Computed properties of MnHfSb2 (P-3m1)

The starting structure is a calculated one from the Materials Cloud three-dimensional crystals database, as copied in the data set Massive Atomic Diversity.

The geometry is from PBEsol (our DFT code, 420 eV cutoff) under symmetry constraints. Single-point runs followed with the hybrid HSE06 (our DFT code) and r2SCAN (VASP). Values from the machine-learned potential PET-OMat-S follow a separate relaxation.

Computing times, on virtual CPUs of a shared AMD EPYC server
Method | k-points | One run
PBEsol (our DFT code) | 12×12×7 | 67 s on 1 CPU
r2SCAN (VASP) | 12×12×7 | not given
r2SCAN-L (VASP) | 12×12×7 | not given
HSE06 (our DFT code) | 11×11×7 | 71 s on 16 CPUs
HSE12 (our DFT code) | 11×11×7 | 38 s on 16 CPUs
PET-OMat-S | n/a | under 1 s on 1 CPU
PBEsol+DMFT (w2dynamics) | 10×10×6 | not given
One run is the wall time to compute the 4-atom cell from scratch, at fixed geometry with those k-points, plus any analysis of its bands, orbitals and charges, which differs between methods. DMFT's k-points and times are for primitive cells, which can have fewer atoms, and one run covers its bands and all the iterations of its loop.

The formation energy's elemental references include antiferromagnetic fcc Mn. HSE06 tends to make a metal's bands too wide and its moments too large, so a GGA is often nearer to measurement. The density of states is a broadened average over interpolated bands, and can be 20% or more from the value at the Fermi level itself. Bulk MnHfSb2 was computed with parallel spins. At its relaxed geometry under PBEsol, the lower of two antiparallel starts ends about 25 meV per magnetic atom higher, and no other order was tried.

The crystal is trigonal, P-3m1 (No. 164), with a = 3.962 Å, c = 6.292 Å. Its sites are Mn 1b (0, 0, 1/2); Sb 2d (1/3, 2/3, 0.279); Hf 1a (0, 0, 0).

At 0 K, PBEsol finds no imaginary vibration at the zone centre.

Property | Method and value
Formation energy (eV/atom) | PBEsol gives −0.246, PET-OMat-S gives −0.246
Spin moment per atom (μB) | PBEsol gives 0.82, HSE06 gives 1.06, r2SCAN gives 0.98
Volume per atom (Å³) | PBEsol gives 21.38, PET-OMat-S gives 22.30
Bulk modulus (GPa) | PBEsol gives 74, PET-OMat-S gives 78
Density of states at E_F (states/eV per atom) | PBEsol gives 0.67, HSE06 gives 0.30, r2SCAN gives 0.42
Shear modulus (GPa) | PBEsol gives 47, PET-OMat-S gives 40
Debye temperature from elasticity (K) | PBEsol gives 267, PET-OMat-S gives 251
Highest phonon at Γ (cm⁻¹) | PBEsol gives 219, PET-OMat-S gives 207

It has no band gap in PBEsol, and the states at the Fermi level are mainly Mn d and Hf d. It has none in HSE06 or HSE12 either. Dynamical mean-field theory (PBEsol+DMFT in w2dynamics; U = 6 eV and J = 0.76 eV on Mn d; a static U of 2 eV on Sb p) describes the paramagnet at 600 K. Such results depend on U and J, and some true Mott insulators stay metals. The paramagnet is a bad metal, in which d electrons of Mn scatter too strongly to form quasiparticles, so it has no mass enhancement. It has unscreened d moments of up to 3.1 μB.